Relaxed structures: Ba2TiSnO6

In Ba2TiSnO6, one O atom in 24 (site 1 of 5) was replaced by P, S or As. All runs used one cell of 40 atoms, in which the atoms and the lattice relaxed.

Ba2TiSnO6 (Pmm2), relaxed in r2SCAN+rVV10:
{"group": "Pmm2", "cell": {"a": 4.052, "b": 8.065, "c": 4.102}, "sites": [["Ba", "2g", 0, 0.2559, 0.0023], ["O", "1a", 0, 0, 0.4966], ["O", "1b", 0, 0.5, 0.49], ["O", "1c", 0.5, 0, 0.9955], ["O", "1d", 0.5, 0.5, 0.9727], ["O", "2h", 0.5, 0.2583, 0.4892], ["Sn", "1c", 0.5, 0, 0.4963], ["Ti", "1d", 0.5, 0.5, 0.5258]]}

P substituting for O (site 1 of 5) in Ba2TiSnO6 (Pmm2), 1 in 24, spin-polarized, relaxed in HSE06:
{"group": "Fmm2", "cell": {"a": 16.116, "b": 16.284, "c": 8.476}, "sites": [["Ba", "16e", 0.123, 0.127, 0.4989], ["Ba", "16e", 0.1276, 0.1309, 0.9959], ["O", "4a", 0, 0, 0.5022], ["O", "8b", 0.25, 0.25, 0.0011], ["O", "8c", 0, 0.1273, 0.7319], ["O", "8c", 0, 0.1288, 0.2784], ["O", "8c", 0, 0.2411, 0.0217], ["O", "8d", 0.1207, 0, 0.2631], ["O", "8d", 0.1211, 0, 0.7393], ["O", "8d", 0.2456, 0, 0.9998], ["O", "16e", 0.1221, 0.2498, 0.7552], ["O", "16e", 0.2497, 0.1251, 0.25], ["P", "4a", 0, 0, 0.0033], ["Sn", "8b", 0.25, 0.25, 0.2501], ["Sn", "8d", 0.2497, 0, 0.2492], ["Ti", "4a", 0, 0, 0.2773], ["Ti", "4a", 0, 0, 0.725], ["Ti", "8c", 0, 0.2486, 0.2317]]}

P substituting for O (site 1 of 5) in Ba2TiSnO6 (Pmm2), 1 in 24, spin-polarized, relaxed in PBEsol:
{"group": "Fmm2", "cell": {"a": 16.11, "b": 16.274, "c": 8.433}, "sites": [["Ba", "16e", 0.1224, 0.127, 0.251], ["Ba", "16e", 0.127, 0.1311, 0.7534], ["O", "4a", 0, 0, 0.2479], ["O", "8b", 0.25, 0.25, 0.2488], ["O", "8c", 0, 0.1275, 0.0175], ["O", "8c", 0, 0.1287, 0.473], ["O", "8c", 0, 0.2415, 0.7319], ["O", "8d", 0.1207, 0, 0.4872], ["O", "8d", 0.121, 0, 0.0103], ["O", "8d", 0.2457, 0, 0.7501], ["O", "16e", 0.1218, 0.2499, 0.9948], ["O", "16e", 0.2497, 0.1252, 0.4999], ["P", "4a", 0, 0, 0.747], ["Sn", "8b", 0.25, 0.25, 0.4996], ["Sn", "8d", 0.2498, 0, 0.5006], ["Ti", "4a", 0, 0, 0.0237], ["Ti", "4a", 0, 0, 0.4737], ["Ti", "8c", 0, 0.2489, 0.5168]]}

P substituting for O (site 1 of 5) in Ba2TiSnO6 (Pmm2), 1 in 24, spin-polarized, relaxed in r2SCAN:
{"group": "Fmm2", "cell": {"a": 16.184, "b": 16.341, "c": 8.482}, "sites": [["Ba", "16e", 0.1229, 0.127, 0.2509], ["Ba", "16e", 0.1275, 0.131, 0.7532], ["O", "4a", 0, 0, 0.2478], ["O", "8b", 0.25, 0.25, 0.2489], ["O", "8c", 0, 0.1276, 0.0172], ["O", "8c", 0, 0.1287, 0.4732], ["O", "8c", 0, 0.2418, 0.7303], ["O", "8d", 0.121, 0, 0.4876], ["O", "8d", 0.1214, 0, 0.0102], ["O", "8d", 0.246, 0, 0.7501], ["O", "16e", 0.1223, 0.2499, 0.9953], ["O", "16e", 0.2498, 0.1251, 0.4999], ["P", "4a", 0, 0, 0.747], ["Sn", "8b", 0.25, 0.25, 0.4997], ["Sn", "8d", 0.2498, 0, 0.5005], ["Ti", "4a", 0, 0, 0.024], ["Ti", "4a", 0, 0, 0.4734], ["Ti", "8c", 0, 0.2489, 0.5175]]}

P substituting for O (site 1 of 5) in Ba2TiSnO6 (Pmm2), 1 in 24, spin-polarized, relaxed in r2SCAN+rVV10:
{"group": "Fmm2", "cell": {"a": 16.139, "b": 16.292, "c": 8.442}, "sites": [["Ba", "16e", 0.123, 0.127, 0.4991], ["Ba", "16e", 0.1273, 0.131, 0.9973], ["O", "4a", 0, 0, 0.5022], ["O", "8b", 0.25, 0.25, 0.0012], ["O", "8c", 0, 0.1277, 0.7331], ["O", "8c", 0, 0.1284, 0.276], ["O", "8c", 0, 0.2421, 0.0182], ["O", "8d", 0.1212, 0, 0.2621], ["O", "8d", 0.1213, 0, 0.7402], ["O", "8d", 0.2462, 0, 0], ["O", "16e", 0.1222, 0.25, 0.2546], ["O", "16e", 0.2499, 0.1251, 0.2502], ["P", "4a", 0, 0, 0.0028], ["Sn", "8b", 0.25, 0.25, 0.2504], ["Sn", "8d", 0.2498, 0, 0.2496], ["Ti", "4a", 0, 0, 0.2764], ["Ti", "4a", 0, 0, 0.7262], ["Ti", "8c", 0, 0.2491, 0.2331]]}

S substituting for O (site 1 of 5) in Ba2TiSnO6 (Pmm2), 1 in 24, relaxed in HSE06:
{"group": "Fmm2", "cell": {"a": 16.127, "b": 16.24, "c": 8.444}, "sites": [["Ba", "16e", 0.1238, 0.1267, 0.2512], ["Ba", "16e", 0.1267, 0.1291, 0.7533], ["O", "4a", 0, 0, 0.2483], ["O", "8b", 0.25, 0.25, 0.2486], ["O", "8c", 0, 0.1257, 0.0134], ["O", "8c", 0, 0.1264, 0.4784], ["O", "8c", 0, 0.2437, 0.729], ["O", "8d", 0.1214, 0, 0.4787], ["O", "8d", 0.1217, 0, 0.019], ["O", "8d", 0.2422, 0, 0.75], ["O", "16e", 0.1214, 0.2499, 0.9946], ["O", "16e", 0.2498, 0.1253, 0.4997], ["S", "4a", 0, 0, 0.7478], ["Sn", "8b", 0.25, 0.25, 0.4994], ["Sn", "8d", 0.2498, 0, 0.5005], ["Ti", "4a", 0, 0, 0.0249], ["Ti", "4a", 0, 0, 0.4727], ["Ti", "8c", 0, 0.2491, 0.5185]]}

S substituting for O (site 1 of 5) in Ba2TiSnO6 (Pmm2), 1 in 24, relaxed in PBEsol:
{"group": "Fmm2", "cell": {"a": 16.118, "b": 16.235, "c": 8.404}, "sites": [["Ba", "16e", 0.1232, 0.1267, 0.749], ["Ba", "16e", 0.1262, 0.1295, 0.2509], ["O", "4a", 0, 0, 0.7464], ["O", "8b", 0.25, 0.25, 0.2466], ["O", "8c", 0, 0.1258, 0.5106], ["O", "8c", 0, 0.1266, 0.9772], ["O", "8c", 0, 0.2441, 0.2303], ["O", "8d", 0.1213, 0, 0.9758], ["O", "8d", 0.1215, 0, 0.5178], ["O", "8d", 0.2411, 0, 0.248], ["O", "16e", 0.1211, 0.2499, 0.4925], ["O", "16e", 0.2498, 0.1253, 0.9976], ["S", "4a", 0, 0, 0.2458], ["Sn", "8b", 0.25, 0.25, 0.4972], ["Sn", "8d", 0.2498, 0, 0.9984], ["Ti", "4a", 0, 0, 0.5218], ["Ti", "4a", 0, 0, 0.9715], ["Ti", "8c", 0, 0.2491, 0.015]]}

S substituting for O (site 1 of 5) in Ba2TiSnO6 (Pmm2), 1 in 24, relaxed in r2SCAN:
{"group": "Fmm2", "cell": {"a": 16.195, "b": 16.296, "c": 8.451}, "sites": [["Ba", "16e", 0.1237, 0.1267, 0.501], ["Ba", "16e", 0.1266, 0.1293, 0.9995], ["O", "4a", 0, 0, 0.5038], ["O", "8b", 0.25, 0.25, 0.0034], ["O", "8c", 0, 0.126, 0.7393], ["O", "8c", 0, 0.1264, 0.2727], ["O", "8c", 0, 0.2442, 0.0212], ["O", "8d", 0.1217, 0, 0.2728], ["O", "8d", 0.1219, 0, 0.7334], ["O", "8d", 0.2425, 0, 0.0021], ["O", "16e", 0.1216, 0.25, 0.757], ["O", "16e", 0.2499, 0.1253, 0.2523], ["S", "4a", 0, 0, 0.0041], ["Sn", "8b", 0.25, 0.25, 0.2527], ["Sn", "8d", 0.2498, 0, 0.2517], ["Ti", "4a", 0, 0, 0.2785], ["Ti", "4a", 0, 0, 0.7279], ["Ti", "8c", 0, 0.2493, 0.2343]]}

S substituting for O (site 1 of 5) in Ba2TiSnO6 (Pmm2), 1 in 24, relaxed in r2SCAN+rVV10:
{"group": "Fmm2", "cell": {"a": 16.15, "b": 16.251, "c": 8.412}, "sites": [["Ba", "16e", 0.1238, 0.1267, 0.5012], ["Ba", "16e", 0.1265, 0.1293, 0.9996], ["O", "4a", 0, 0, 0.5038], ["O", "8b", 0.25, 0.25, 0.0034], ["O", "8c", 0, 0.1259, 0.7398], ["O", "8c", 0, 0.1265, 0.2721], ["O", "8c", 0, 0.2445, 0.0198], ["O", "8d", 0.1217, 0, 0.2725], ["O", "8d", 0.1219, 0, 0.7338], ["O", "8d", 0.2426, 0, 0.0021], ["O", "16e", 0.1216, 0.25, 0.7568], ["O", "16e", 0.2498, 0.1253, 0.2524], ["S", "4a", 0, 0, 0.0042], ["Sn", "8b", 0.25, 0.25, 0.2527], ["Sn", "8d", 0.2498, 0, 0.2518], ["Ti", "4a", 0, 0, 0.2783], ["Ti", "4a", 0, 0, 0.7282], ["Ti", "8c", 0, 0.2493, 0.235]]}

As substituting for O (site 1 of 5) in Ba2TiSnO6 (Pmm2), 1 in 24, spin-polarized, relaxed in HSE06:
{"group": "Fmm2", "cell": {"a": 16.123, "b": 16.292, "c": 8.538}, "sites": [["As", "4a", 0, 0, 0.0059], ["Ba", "16e", 0.1231, 0.127, 0.5011], ["Ba", "16e", 0.1292, 0.1322, 0.9968], ["O", "4a", 0, 0, 0.5044], ["O", "8b", 0.25, 0.25, 0.0029], ["O", "8c", 0, 0.1274, 0.7314], ["O", "8c", 0, 0.1296, 0.2841], ["O", "8c", 0, 0.2396, 0.0254], ["O", "8d", 0.1208, 0, 0.2693], ["O", "8d", 0.1215, 0, 0.7378], ["O", "8d", 0.2441, 0, 0.0017], ["O", "16e", 0.1224, 0.2497, 0.757], ["O", "16e", 0.2496, 0.1252, 0.2517], ["Sn", "8b", 0.25, 0.25, 0.2516], ["Sn", "8d", 0.2496, 0, 0.251], ["Ti", "4a", 0, 0, 0.2831], ["Ti", "4a", 0, 0, 0.7243], ["Ti", "8c", 0, 0.2481, 0.2331]]}

As substituting for O (site 1 of 5) in Ba2TiSnO6 (Pmm2), 1 in 24, spin-polarized, relaxed in PBEsol:
{"group": "Fmm2", "cell": {"a": 16.115, "b": 16.282, "c": 8.493}, "sites": [["As", "4a", 0, 0, 0.2445], ["Ba", "16e", 0.1224, 0.1271, 0.749], ["Ba", "16e", 0.1286, 0.1325, 0.2522], ["O", "4a", 0, 0, 0.7455], ["O", "8b", 0.25, 0.25, 0.247], ["O", "8c", 0, 0.1279, 0.5186], ["O", "8c", 0, 0.1291, 0.967], ["O", "8c", 0, 0.2398, 0.2283], ["O", "8d", 0.1208, 0, 0.981], ["O", "8d", 0.1212, 0, 0.5117], ["O", "8d", 0.244, 0, 0.2482], ["O", "16e", 0.122, 0.25, 0.4928], ["O", "16e", 0.2497, 0.1252, 0.9981], ["Sn", "8b", 0.25, 0.25, 0.498], ["Sn", "8d", 0.2497, 0, 0.9987], ["Ti", "4a", 0, 0, 0.5246], ["Ti", "4a", 0, 0, 0.9678], ["Ti", "8c", 0, 0.2486, 0.0156]]}

As substituting for O (site 1 of 5) in Ba2TiSnO6 (Pmm2), 1 in 24, spin-polarized, relaxed in r2SCAN:
{"group": "Fmm2", "cell": {"a": 16.191, "b": 16.348, "c": 8.54}, "sites": [["As", "4a", 0, 0, 0.0035], ["Ba", "16e", 0.123, 0.1271, 0.4991], ["Ba", "16e", 0.1289, 0.1322, 0.996], ["O", "4a", 0, 0, 0.5024], ["O", "8b", 0.25, 0.25, 0.0009], ["O", "8c", 0, 0.1279, 0.7301], ["O", "8c", 0, 0.1293, 0.2805], ["O", "8c", 0, 0.2403, 0.0213], ["O", "8d", 0.1212, 0, 0.266], ["O", "8d", 0.1216, 0, 0.7368], ["O", "8d", 0.2447, 0, 0.9998], ["O", "16e", 0.1226, 0.2499, 0.7546], ["O", "16e", 0.2497, 0.1252, 0.2498], ["Sn", "8b", 0.25, 0.25, 0.2499], ["Sn", "8d", 0.2497, 0, 0.2493], ["Ti", "4a", 0, 0, 0.2803], ["Ti", "4a", 0, 0, 0.7231], ["Ti", "8c", 0, 0.2486, 0.2318]]}

As substituting for O (site 1 of 5) in Ba2TiSnO6 (Pmm2), 1 in 24, spin-polarized, relaxed in r2SCAN+rVV10:
{"group": "Fmm2", "cell": {"a": 16.146, "b": 16.298, "c": 8.499}, "sites": [["As", "4a", 0, 0, 0.7467], ["Ba", "16e", 0.1231, 0.1271, 0.2507], ["Ba", "16e", 0.1288, 0.1322, 0.7536], ["O", "4a", 0, 0, 0.2477], ["O", "8b", 0.25, 0.25, 0.249], ["O", "8c", 0, 0.1277, 0.0193], ["O", "8c", 0, 0.1291, 0.4706], ["O", "8c", 0, 0.2408, 0.7303], ["O", "8d", 0.1213, 0, 0.4843], ["O", "8d", 0.1217, 0, 0.013], ["O", "8d", 0.2449, 0, 0.7501], ["O", "16e", 0.1225, 0.2499, 0.9955], ["O", "16e", 0.2497, 0.1252, 0.5001], ["Sn", "8b", 0.25, 0.25, 0.5], ["Sn", "8d", 0.2497, 0, 0.5006], ["Ti", "4a", 0, 0, 0.0266], ["Ti", "4a", 0, 0, 0.4699], ["Ti", "8c", 0, 0.2487, 0.5175]]}
